Relaxed structures: SnGeSi4N8

One point defect at a time was put into SnGeSi4N8: N vacancy (site 6 of 8); Si vacancy (site 1 of 4). The perfect cell has 28 atoms. Its lattice was held, and the atoms relaxed.

A neutral N vacancy (site 6 of 8) in SnGeSi4N8 (Pm), 28-atom cell, relaxed in PBE (GPAW):
27
Lattice="0 -6.0819 0 7.9033 0 -0.0081 3.9448 3.0409 6.9872" pbc="T T T"
Sn 5.392 -4.563 1.218
Sn 5.392 -1.519 1.218
Si 2.198 -4.558 1.682
Si 2.198 -1.524 1.682
N 1.432 -3.041 2.114
N 3.781 -4.584 2.448
N 7.067 -4.585 2.381
N 3.781 -1.498 2.448
N 7.067 -1.497 2.381
Si 7.909 0 2.836
Si 7.779 -3.041 2.882
Si 4.103 -1.518 4.169
Si 4.103 1.518 4.169
N 4.939 -3.041 4.618
N 7.936 -3.041 4.625
N 4.93 0 4.635
N 7.986 0 4.589
N 10.399 -1.521 4.849
N 10.399 1.521 4.849
Si 9.561 -3.041 5.269
Si 9.58 0 5.279
Ge 6.453 -3.041 5.787
Ge 6.466 0 5.768
N 6.387 -1.528 6.888
N 6.387 1.528 6.888
N 9.385 -3.041 6.963
N 9.343 0 6.964

A neutral Si vacancy (site 1 of 4) in SnGeSi4N8 (Pm), 28-atom cell, spin-polarized, relaxed in PBE (GPAW):
27
Lattice="0 -6.0819 0 7.9033 0 -0.0081 3.9448 3.0409 6.9872" pbc="T T T"
Sn 5.099 -4.561 1.192
Sn 5.447 -1.52 1.153
Si 2.277 -1.52 1.589
N 1.336 -2.883 2.042
N 1.336 -0.158 2.042
N 6.914 -4.561 2.388
N 3.839 -1.52 2.42
N 6.949 -1.52 2.504
N 3.702 -4.561 2.602
Si 7.742 -3.081 2.863
Si 7.742 0.04 2.863
Si 4.109 -1.52 4.176
Si 4.113 1.52 4.285
N 7.974 -3.096 4.588
N 7.974 0.055 4.588
N 4.926 -3.026 4.69
N 4.926 -0.015 4.69
N 10.392 -1.52 4.806
N 10.415 1.52 4.945
Si 9.579 -3.035 5.261
Si 9.579 -0.006 5.261
Ge 6.499 -3.027 5.766
Ge 6.499 -0.014 5.766
N 6.745 -1.52 6.794
N 6.501 1.52 6.831
N 9.455 -3.009 6.961
N 9.455 -0.032 6.961
